Relaxed structures: ZrPd5Ga

In ZrPd5Ga, every Ga atom was replaced by Zn or In. Each began in the structure of ZrPd5Ga, and the atoms and the lattice relaxed within its symmetry.

ZrPd5Ga (P4/mmm), relaxed in SG4 (VASP):
{"group": "P4/mmm", "cell": {"a": 3.992, "c": 6.932}, "sites": [["Ga", "1d", 0.5, 0.5, 0.5], ["Pd", "1c", 0.5, 0.5, 0], ["Pd", "4i", 0, 0.5, 0.2823], ["Zr", "1a", 0, 0, 0]]}

ZrPd5Ga (P4/mmm), relaxed in LDA (SIESTA):
{"group": "P4/mmm", "cell": {"a": 3.953, "c": 6.891}, "sites": [["Ga", "1d", 0.5, 0.5, 0.5], ["Pd", "1c", 0.5, 0.5, 0], ["Pd", "4i", 0, 0.5, 0.2816], ["Zr", "1a", 0, 0, 0]]}

ZrPd5Zn (P4/mmm), relaxed in PBEsol (our DFT code):
{"group": "P4/mmm", "cell": {"a": 4.002, "c": 6.91}, "sites": [["Pd", "1c", 0.5, 0.5, 0], ["Pd", "4i", 0, 0.5, 0.2796], ["Zn", "1d", 0.5, 0.5, 0.5], ["Zr", "1a", 0, 0, 0]]}

ZrPd5Zn (P4/mmm), relaxed in SG4 (VASP):
{"group": "P4/mmm", "cell": {"a": 4.003, "c": 6.912}, "sites": [["Pd", "1c", 0.5, 0.5, 0], ["Pd", "4i", 0, 0.5, 0.2795], ["Zn", "1d", 0.5, 0.5, 0.5], ["Zr", "1a", 0, 0, 0]]}

ZrPd5Zn (P4/mmm), relaxed in HSE06 (our DFT code):
{"group": "P4/mmm", "cell": {"a": 4.056, "c": 6.898}, "sites": [["Pd", "1c", 0.5, 0.5, 0], ["Pd", "4i", 0, 0.5, 0.2775], ["Zn", "1d", 0.5, 0.5, 0.5], ["Zr", "1a", 0, 0, 0]]}

ZrPd5Zn (P4/mmm), relaxed in LDA (SIESTA):
{"group": "P4/mmm", "cell": {"a": 3.97, "c": 6.8}, "sites": [["Pd", "1c", 0.5, 0.5, 0], ["Pd", "4i", 0, 0.5, 0.2806], ["Zn", "1d", 0.5, 0.5, 0.5], ["Zr", "1a", 0, 0, 0]]}

ZrPd5In (P4/mmm), relaxed in PBEsol (our DFT code):
{"group": "P4/mmm", "cell": {"a": 3.978, "c": 7.523}, "sites": [["In", "1d", 0.5, 0.5, 0.5], ["Pd", "1c", 0.5, 0.5, 0], ["Pd", "4i", 0, 0.5, 0.2582], ["Zr", "1a", 0, 0, 0]]}

ZrPd5In (P4/mmm), relaxed in SG4 (VASP):
{"group": "P4/mmm", "cell": {"a": 3.977, "c": 7.53}, "sites": [["In", "1d", 0.5, 0.5, 0.5], ["Pd", "1c", 0.5, 0.5, 0], ["Pd", "4i", 0, 0.5, 0.2583], ["Zr", "1a", 0, 0, 0]]}

ZrPd5In (P4/mmm), relaxed in HSE06 (our DFT code):
{"group": "P4/mmm", "cell": {"a": 4.035, "c": 7.451}, "sites": [["In", "1d", 0.5, 0.5, 0.5], ["Pd", "1c", 0.5, 0.5, 0], ["Pd", "4i", 0, 0.5, 0.2591], ["Zr", "1a", 0, 0, 0]]}

ZrPd5In (P4/mmm), relaxed in LDA (SIESTA):
{"group": "P4/mmm", "cell": {"a": 3.94, "c": 7.476}, "sites": [["In", "1d", 0.5, 0.5, 0.5], ["Pd", "1c", 0.5, 0.5, 0], ["Pd", "4i", 0, 0.5, 0.2574], ["Zr", "1a", 0, 0, 0]]}
